Monoclinic BaCoTaO5 from first principles

The starting structure is a calculated one from the Alexandria database (agm005066178).

The DFT code relaxed the cell in HSE06, with the DFT code's soft PAW datasets, plane waves to 420 eV, Gaussian smearing of 0.1 eV. A copy was also relaxed with r2SCAN and the machine-learned potential MACE-MPA-0.

Computing times, on virtual CPUs of a shared Intel Xeon server
Method | k-points | One run
HSE06 | 6×6×5 | 2.3 min on 16 CPUs
r2SCAN | 6×6×5 | 2.2 min on 4 CPUs
r2SCAN (second run) | 6×6×5 | 2.9 min on 2 CPUs
HSE03 | 3×3×2 | 2.8 min on 2 CPUs
MACE-MPA-0 | n/a | under 1 s on 1 CPU
PBEsol+DMFT (w2dynamics) | 6×6×6 | not given
One run is the wall time to compute the 16-atom cell from scratch, at fixed geometry with those k-points, plus any analysis of its bands, orbitals and charges, which differs between methods. Semilocal runs correct the energies, forces and stresses of HSE03 for a coarse k-mesh, and a single run's time leaves them out. DMFT's k-points and times are for primitive cells, which can have fewer atoms, and one run covers its bands and all the iterations of its loop.

Bulk BaCoTaO5 was computed with parallel spins. At its relaxed geometry under PBEsol, one antiparallel start ends within 15 meV per magnetic atom, so the true order is left open.

The crystal is monoclinic (C2/c). Its primitive cell in extended XYZ format, in Å:
16
Lattice="3.4784 -4.7782 -0.0101 3.4784 4.7782 -0.0101 -2.901 0 6.9579" pbc="T T T"
O 1.303 -4.251 5.208
O 2.753 4.251 1.729
O 3.768 -2.924 0.663
O 0.288 2.924 6.274
O 1.738 -2.924 2.795
O 2.318 2.924 4.142
O 3.694 -0.591 2.823
O 0.361 0.591 4.114
O 1.812 -0.591 0.635
O 2.244 0.591 6.302
Co 1.303 1.769 5.208
Co 2.753 -1.769 1.729
Ba 1.303 -1.625 5.208
Ba 2.753 1.625 1.729
Ta -1.45 0 3.479
Ta 0 0 0

Band gap (eV): HSE06 gives 2.40, r2SCAN gives 0.28
Formation energy (eV/atom): HSE06 gives −2.533, r2SCAN gives −2.590
Spin moment per atom (μB): HSE06 gives 0.50, r2SCAN gives 0.50
Volume per atom (Å³): HSE06 gives 14.44, r2SCAN gives 14.39, MACE-MPA-0 gives 15.04
Bulk modulus (GPa): MACE-MPA-0 gives 110

Dynamical mean-field theory (PBEsol+DMFT in w2dynamics; U = 8.1 eV and J = 0.88 eV on Co d; a static U of 8 eV on O p) describes the paramagnet at 600 K. Such results depend on U and J, and a gap is typically 0.6 eV off. The paramagnet is an insulator, whose states are 80% Co d just below the gap and 62% just above. It has a gap of about 2.7 eV and unscreened d moments of up to 3.7 μB.

At 0 K, PBEsol in a DFT program finds almost no stiffness against one strain.